TiCo2CuAlGa (Pmc21)

TiCo2CuAlGa was derived from TiCo2NiAl2 (Amm2; itself made from CoAl by substitution) by replacing Ni by Cu, then making a 2 + 2 superlattice of Al and Ga (010) planes (on the ordered crystal's own axes).

Structure relaxed by r2SCAN in the program VASP. Relaxed separately: PBEsol (VASP) and the machine-learned potential PET-OMat-S.

Computing times, on virtual CPUs of a shared Intel Xeon server
Method | k-points | One run
r2SCAN (VASP) | 11×4×3 | not given
r2SCAN (GPAW) | 11×4×3 | 67 min on 8 CPUs
PBEsol (VASP) | 11×4×3 | not given
PET-OMat-S | n/a | under 1 s on 1 CPU
One run is the wall time to compute the 24-atom cell from scratch, at fixed geometry with those k-points, plus any analysis of its bands, orbitals and charges, which differs between methods.

The properties listed below are for a state with no moment on Co. The density of states is a broadened average over interpolated bands, and can be 20% or more from the value at the Fermi level itself.

data_TiCo2CuAlGa
_symmetry_space_group_name_H-M 'Pmc21'
_symmetry_Int_Tables_number 26
_cell_length_a 2.918
_cell_length_b 8.175
_cell_length_c 12.439
_cell_angle_alpha 90
_cell_angle_beta 90
_cell_angle_gamma 90
loop_
_atom_site_label
_atom_site_fract_x
_atom_site_fract_y
_atom_site_fract_z
Ga1 0 0.1282 0.504
Al1 0 0.3741 0.0012
Ga2 0 0.1265 0.8292
Al2 0 0.3741 0.3307
Ti1 0 0.1233 0.1736
Ti2 0 0.6239 0.1736
Co1 0.5 0.1244 0.3296
Co2 0.5 0.6234 0.3309
Co3 0.5 0.127 0.6689
Co4 0.5 0.3743 0.1686
Cu1 0.5 0.1238 0.9943
Cu2 0.5 0.3784 0.4953

Property | Method and value
Formation energy (eV/atom) | r2SCAN gives −0.306, PBEsol gives −0.389, PET-OMat-S gives −0.348
Volume per atom (Å³) | r2SCAN gives 12.36, PBEsol gives 12.25, PET-OMat-S gives 12.80
Bulk modulus (GPa) | PET-OMat-S gives 140
Density of states within 0.4 eV of E_F (states/eV per atom) | r2SCAN gives 0.55, PBEsol gives 0.58

It has no band gap in r2SCAN.

At 0 K, PET-OMat-S finds no imaginary vibration in a supercell of 48 atoms.